Relaxed structures: IrGe4

In IrGe4, one Ge atom in 24 (site 2 of 3) was replaced by Mg, Cd or Pt. All runs used one cell of 30 atoms, in which the atoms and the lattice relaxed.

IrGe4 (P3121), relaxed in r2SCAN+rVV10+SOC:
{"group": "P3_121", "cell": {"a": 6.212, "c": 7.777}, "sites": [["Ge", "3b", 0, 0.076, "1/6"], ["Ge", "3b", 0, 0.6163, "1/6"], ["Ge", "6c", 0.2192, 0.4815, 0.9503], ["Ir", "3a", 0, 0.3168, "2/3"]]}

Mg substituting for Ge (site 2 of 3) in IrGe4 (P3121), 1 in 24, relaxed in r2SCAN:
30
Lattice="6.2143 0 0 -3.1072 5.4281 -0.0023 0 -0.0065 15.7006" pbc="T T T"
Ge 2.308 1.199 0.376
Ge 5.974 0.386 1.3
Ge -1.907 3.341 1.285
Ge 0.945 4.006 2.232
Ir 1.973 0 2.564
Ge 4.04 1.425 2.986
Ge 1.265 2.082 3.911
Ge 2.858 5.011 3.903
Ge -1.009 4.18 4.787
Ir -0.894 1.698 5.164
Ge 3.04 2.683 5.713
Ge 0.481 -0.003 6.542
Mg 3.776 -0.003 6.542
Ge -0.067 2.74 7.368
Ir 2.213 3.724 7.918
Ge 2.098 1.243 8.295
Ge 5.965 0.412 9.178
Ge -1.843 3.341 9.171
Ge 0.933 3.998 10.095
Ir -1.134 5.423 10.517
Ge 4.052 1.417 10.849
Ge 1.2 2.082 11.796
Ge 2.866 5.036 11.782
Ge -0.799 4.223 12.706
Ir -0.984 1.715 13.091
Ge 2.981 2.81 13.483
Ge 0.456 -0.006 14.392
Ge 3.825 -0.006 14.392
Ge -0.126 2.606 15.299
Ir 2.123 3.701 15.691

Mg substituting for Ge (site 2 of 3) in IrGe4 (P3121), 1 in 24, relaxed in PBEsol:
30
Lattice="6.1739 0 0 -3.0869 5.4037 -0.0005 0 -0.0014 15.6686" pbc="T T T"
Ge 2.305 1.2 0.385
Ge 5.904 0.427 1.299
Ge 4.263 3.338 1.291
Ge 0.916 3.972 2.206
Ir -1.143 5.401 2.56
Ge 3.997 1.43 3.001
Ge 1.251 2.057 3.898
Ge 2.813 4.938 3.91
Ge -0.95 4.151 4.75
Ir -0.881 1.681 5.157
Ge 3.019 2.681 5.706
Ge 0.536 -0.001 6.529
Mg 3.765 -0.001 6.529
Ge -0.068 2.722 7.351
Ir 2.206 3.721 7.9
Ge 2.137 1.252 8.307
Ge 5.9 0.465 9.146
Ge -1.836 3.345 9.159
Ge 0.91 3.972 10.055
Ir 1.944 0.001 10.496
Ge 4.003 1.431 10.851
Ge 1.176 2.064 11.766
Ge 2.817 4.975 11.758
Ge -0.782 4.202 12.671
Ir 5.2 1.701 13.067
Ge 2.951 2.786 13.466
Ge 0.502 -0.001 14.363
Ge 3.817 -0.001 14.363
Ge -0.136 2.616 15.259
Ir 2.113 3.7 15.659

Mg substituting for Ge (site 2 of 3) in IrGe4 (P3121), 1 in 24, relaxed in HSE06:
30
Lattice="6.1986 0 0 -3.0993 5.4095 -0.0033 0 -0.0096 15.6594" pbc="T T T"
Ge 2.318 1.194 0.385
Ge 5.958 0.381 1.296
Ge -1.906 3.331 1.283
Ge 0.933 3.979 2.21
Ir 1.974 -0.001 2.556
Ge 4.013 1.43 3
Ge 1.252 2.071 3.898
Ge 2.847 4.983 3.888
Ge -1.003 4.158 4.754
Ir -0.891 1.69 5.153
Ge 3.026 2.669 5.705
Ge 0.513 -0.004 6.525
Mg 3.782 -0.004 6.525
Ge -0.073 2.733 7.342
Ir 2.209 3.712 7.893
Ge 2.096 1.243 8.293
Ge -1.847 3.331 9.148
Ge 5.947 0.418 9.158
Ge 0.914 3.972 10.046
Ir -1.125 5.402 10.49
Ge 4.032 1.423 10.836
Ge 2.859 5.021 11.75
Ge 1.193 2.071 11.763
Ge -0.781 4.208 12.661
Ir -0.985 1.713 13.057
Ge 2.968 2.776 13.465
Ge 0.459 -0.009 14.354
Ge 3.825 -0.009 14.354
Ge -0.132 2.616 15.241
Ir 2.115 3.679 15.648

Cd substituting for Ge (site 2 of 3) in IrGe4 (P3121), 1 in 24, relaxed in r2SCAN:
30
Lattice="6.2321 0 0 -3.1161 5.4363 -0.0105 0 -0.0306 15.7035" pbc="T T T"
Ge 2.326 1.205 0.366
Ge -0.227 0.393 1.293
Ge -1.902 3.353 1.272
Ge 0.958 4.017 2.224
Ir 1.99 0.009 2.558
Ge 4.057 1.437 2.971
Ge 1.263 2.091 3.906
Ge 2.867 5.039 3.883
Ge -1.031 4.176 4.745
Ir -0.896 1.719 5.149
Ge 3.034 2.676 5.709
Ge 0.447 -0.013 6.543
Cd 3.7 -0.013 6.543
Ge -0.082 2.734 7.367
Ir 2.22 3.692 7.927
Ge 2.085 1.235 8.331
Ge 5.984 0.371 9.193
Ge -1.853 3.32 9.17
Ge 0.941 3.974 10.105
Ir -1.126 5.402 10.518
Ge 4.074 1.393 10.852
Ge 1.214 2.058 11.803
Ge 2.889 5.018 11.782
Ge -0.791 4.206 12.709
Ir -0.976 1.695 13.091
Ge 3.002 2.791 13.481
Ge 0.465 -0.028 14.395
Ge 3.85 -0.028 14.395
Ge -0.114 2.589 15.298
Ir 2.14 3.686 15.689

Cd substituting for Ge (site 2 of 3) in IrGe4 (P3121), 1 in 24, relaxed in PBEsol:
30
Lattice="6.19 0 0 -3.095 5.407 -0.0086 0 -0.0249 15.6734" pbc="T T T"
Ge 2.325 1.207 0.381
Ge 5.932 0.435 1.294
Ge -1.905 3.347 1.277
Ge 0.929 3.98 2.199
Ir 1.959 0.006 2.556
Ge 4.016 1.435 2.987
Ge 1.246 2.061 3.895
Ge 2.828 4.953 3.894
Ge -0.953 4.142 4.713
Ir -0.89 1.693 5.147
Ge 3.013 2.672 5.701
Ge 0.492 -0.01 6.531
Cd 3.672 -0.01 6.531
Ge -0.082 2.715 7.352
Ir 2.205 3.694 7.905
Ge 2.142 1.244 8.339
Ge 5.923 0.433 9.158
Ge -1.849 3.325 9.158
Ge 0.921 3.951 10.066
Ir -1.136 5.381 10.497
Ge 4.024 1.406 10.854
Ge 1.19 2.04 11.776
Ge 2.837 4.951 11.758
Ge -0.77 4.18 12.671
Ir -0.968 1.68 13.068
Ge 2.971 2.765 13.468
Ge 0.51 -0.023 14.367
Ge 3.838 -0.023 14.367
Ge -0.124 2.597 15.258
Ir 2.127 3.681 15.658

Cd substituting for Ge (site 2 of 3) in IrGe4 (P3121), 1 in 24, relaxed in HSE06:
30
Lattice="6.2115 0 0 -3.1057 5.4232 -0.0096 0 -0.0279 15.6631" pbc="T T T"
Ge 2.335 1.203 0.379
Ge 5.985 0.389 1.289
Ge -1.898 3.348 1.272
Ge 0.947 3.996 2.205
Ir 1.99 0.007 2.55
Ge 4.027 1.445 2.987
Ge 1.251 2.081 3.892
Ge 2.855 5.018 3.871
Ge -1.027 4.154 4.715
Ir -0.892 1.71 5.141
Ge 3.018 2.664 5.704
Ge 0.476 -0.012 6.526
Cd 3.691 -0.012 6.526
Ge -0.087 2.736 7.339
Ir 2.214 3.69 7.902
Ge 2.079 1.246 8.328
Ge 5.96 0.382 9.172
Ge -1.855 3.319 9.151
Ge 0.921 3.955 10.056
Ir -1.116 5.393 10.493
Ge 4.053 1.404 10.838
Ge 1.208 2.052 11.771
Ge 2.88 5.011 11.754
Ge -0.77 4.197 12.664
Ir -0.975 1.699 13.058
Ge 2.987 2.766 13.465
Ge 0.471 -0.026 14.358
Ge 3.846 -0.026 14.358
Ge -0.118 2.606 15.241
Ir 2.131 3.673 15.648

Pt substituting for Ge (site 2 of 3) in IrGe4 (P3121), 1 in 24, relaxed in r2SCAN:
30
Lattice="6.2481 0 0 -3.124 5.4158 -0.0576 0 -0.1699 15.6658" pbc="T T T"
Ir 2.2 3.721 -0.034
Ge 2.391 1.221 0.352
Ge -1.848 3.391 1.233
Ge -0.166 0.443 1.28
Ge 1.02 4.027 2.213
Ir 2.061 0.058 2.553
Ge 4.075 1.525 2.948
Ge 2.915 5.129 3.799
Ge 1.253 2.123 3.914
Ge -1.007 4.269 4.723
Ir -0.955 1.818 5.11
Ge 2.954 2.285 5.786
Pt 3.501 -0.071 6.527
Ge 6.131 -0.071 6.527
Ge -0.17 2.989 7.211
Ir 2.169 3.456 7.887
Ge 2.117 1.005 8.274
Ge -1.871 3.151 9.083
Ge 6.039 0.145 9.198
Ge 0.951 3.749 10.049
Ir -1.063 5.216 10.444
Ge 4.144 1.247 10.784
Ge 2.958 4.832 11.717
Ge 1.276 1.883 11.764
Ge -0.733 4.053 12.646
Ir -0.924 1.554 13.031
Ge 3.061 2.632 13.431
Ge 0.524 -0.156 14.36
Ge 3.923 -0.156 14.36
Ge -0.063 2.473 15.232

Pt substituting for Ge (site 2 of 3) in IrGe4 (P3121), 1 in 24, relaxed in PBEsol:
30
Lattice="6.2035 0 0 -3.1017 5.3577 -0.0509 0 -0.1486 15.686" pbc="T T T"
Ir 2.174 3.69 -0.032
Ge 2.377 1.207 0.37
Ge -1.863 3.357 1.241
Ge -0.216 0.482 1.292
Ge 0.962 3.959 2.179
Ir 2.011 0.054 2.558
Ge 4.044 1.487 2.969
Ge 2.866 4.965 3.823
Ge 1.235 2.085 3.912
Ge -0.913 4.214 4.723
Ir -0.932 1.752 5.125
Ge 2.945 2.308 5.787
Ge 0.036 -0.062 6.536
Pt 3.521 -0.062 6.536
Ge -0.157 2.926 7.234
Ir 2.17 3.482 7.896
Ge 2.189 1.02 8.298
Ge -1.867 3.149 9.109
Ge 5.967 0.269 9.198
Ge 0.943 3.747 10.052
Ir -1.091 5.18 10.463
Ge 4.064 1.275 10.842
Ge 2.886 4.751 11.729
Ge 1.239 1.877 11.78
Ge -0.725 4.027 12.651
Ir -0.928 1.544 13.052
Ge 3.02 2.613 13.466
Ge 0.555 -0.136 14.379
Ge 3.894 -0.136 14.379
Ge -0.082 2.472 15.241

Pt substituting for Ge (site 2 of 3) in IrGe4 (P3121), 1 in 24, relaxed in r2SCAN+rVV10+SOC:
30
Lattice="6.2165 0 0 -3.1082 5.3906 -0.0558 0 -0.1643 15.6266" pbc="T T T"
Ir 2.185 3.706 -0.033
Ge 2.376 1.215 0.352
Ge -1.845 3.377 1.232
Ge -0.181 0.452 1.279
Ge 1.005 4.003 2.204
Ir 2.042 0.058 2.548
Ge 4.061 1.512 2.937
Ge 2.892 5.079 3.796
Ge 1.246 2.111 3.899
Ge -0.982 4.249 4.715
Ir -0.945 1.798 5.101
Ge 2.938 2.283 5.768
Pt 3.503 -0.068 6.511
Ge 6.143 -0.068 6.511
Ge -0.17 2.971 7.199
Ir 2.163 3.456 7.865
Ge 2.127 1.005 8.251
Ge -1.862 3.143 9.067
Ge 6.001 0.174 9.17
Ge 0.953 3.742 10.029
Ir -1.067 5.196 10.418
Ge 4.113 1.251 10.762
Ge 1.263 1.877 11.734
Ge 2.928 4.802 11.687
Ge -0.732 4.039 12.615
Ir -0.924 1.548 12.999
Ge 3.038 2.627 13.396
Ge 0.527 -0.151 14.324
Ge 3.898 -0.151 14.324
Ge -0.071 2.462 15.196

Pt substituting for Ge (site 2 of 3) in IrGe4 (P3121), 1 in 24, relaxed in HSE06:
30
Lattice="6.2416 0 0 -3.1208 5.3859 -0.0604 0 -0.1776 15.6283" pbc="T T T"
Ir 2.191 3.695 -0.036
Ge 2.402 1.214 0.365
Ge -1.853 3.371 1.226
Ge -0.164 0.44 1.279
Ge 1.003 3.99 2.186
Ir 2.064 0.053 2.55
Ge 4.058 1.521 2.962
Ge 2.908 5.07 3.786
Ge 1.246 2.104 3.902
Ge -1.003 4.24 4.704
Ir -0.947 1.795 5.102
Ge 2.958 2.285 5.762
Pt 3.509 -0.074 6.512
Ge 6.15 -0.074 6.512
Ge -0.163 2.953 7.201
Ir 2.174 3.443 7.861
Ge 2.118 0.998 8.259
Ge -1.875 3.134 9.062
Ge 6.029 0.168 9.177
Ge 0.938 3.717 10.002
Ir -1.057 5.185 10.413
Ge 4.124 1.248 10.777
Ge 1.268 1.867 11.738
Ge 2.956 4.798 11.684
Ge -0.718 4.024 12.598
Ir -0.93 1.543 12.999
Ge 3.051 2.59 13.416
Ge 0.523 -0.163 14.326
Ge 3.924 -0.163 14.326
Ge -0.07 2.471 15.176
